Relaxed structures: Sc3InAl2N6

Hydrostatic pressure was applied to Sc3InAl2N6. The atoms and the lattice relaxed at each pressure.

Sc3InAl2N6 (P3m1), at 2 GPa, relaxed in PBEsol:
{"group": "P3m1", "cell": {"a": 3.082, "c": 15.102}, "sites": [["Al", "1a", 0, 0, 0.0041], ["Al", "1c", "2/3", "1/3", 0.1566], ["In", "1b", "1/3", "2/3", 0.3242], ["N", "1a", 0, 0, 0.2288], ["N", "1a", 0, 0, 0.7579], ["N", "1b", "1/3", "2/3", 0.08], ["N", "1b", "1/3", "2/3", 0.5859], ["N", "1c", "2/3", "1/3", 0.4162], ["N", "1c", "2/3", "1/3", 0.9299], ["Sc", "1a", 0, 0, 0.4998], ["Sc", "1b", "1/3", "2/3", 0.8443], ["Sc", "1c", "2/3", "1/3", 0.6722]]}

Sc3InAl2N6 (P3m1), at 4 GPa, relaxed in PBEsol:
{"group": "P3m1", "cell": {"a": 3.073, "c": 15.06}, "sites": [["Al", "1a", 0, 0, 0.0041], ["Al", "1c", "2/3", "1/3", 0.1566], ["In", "1b", "1/3", "2/3", 0.3242], ["N", "1a", 0, 0, 0.2287], ["N", "1a", 0, 0, 0.758], ["N", "1b", "1/3", "2/3", 0.0801], ["N", "1b", "1/3", "2/3", 0.5859], ["N", "1c", "2/3", "1/3", 0.4161], ["N", "1c", "2/3", "1/3", 0.93], ["Sc", "1a", 0, 0, 0.4998], ["Sc", "1b", "1/3", "2/3", 0.8444], ["Sc", "1c", "2/3", "1/3", 0.6722]]}

Sc3InAl2N6 (P3m1), at 6 GPa, relaxed in PBEsol:
{"group": "P3m1", "cell": {"a": 3.065, "c": 15.019}, "sites": [["Al", "1a", 0, 0, 0.0042], ["Al", "1c", "2/3", "1/3", 0.1565], ["In", "1b", "1/3", "2/3", 0.3241], ["N", "1a", 0, 0, 0.2286], ["N", "1a", 0, 0, 0.758], ["N", "1b", "1/3", "2/3", 0.0801], ["N", "1b", "1/3", "2/3", 0.5859], ["N", "1c", "2/3", "1/3", 0.4161], ["N", "1c", "2/3", "1/3", 0.9301], ["Sc", "1a", 0, 0, 0.4998], ["Sc", "1b", "1/3", "2/3", 0.8445], ["Sc", "1c", "2/3", "1/3", 0.6722]]}

Sc3InAl2N6 (P3m1), at 8 GPa, relaxed in PBEsol:
{"group": "P3m1", "cell": {"a": 3.056, "c": 14.98}, "sites": [["Al", "1a", 0, 0, 0.0042], ["Al", "1c", "2/3", "1/3", 0.1564], ["In", "1b", "1/3", "2/3", 0.324], ["N", "1a", 0, 0, 0.2285], ["N", "1a", 0, 0, 0.7581], ["N", "1b", "1/3", "2/3", 0.08], ["N", "1b", "1/3", "2/3", 0.5859], ["N", "1c", "2/3", "1/3", 0.416], ["N", "1c", "2/3", "1/3", 0.9303], ["Sc", "1a", 0, 0, 0.4998], ["Sc", "1b", "1/3", "2/3", 0.8446], ["Sc", "1c", "2/3", "1/3", 0.6723]]}
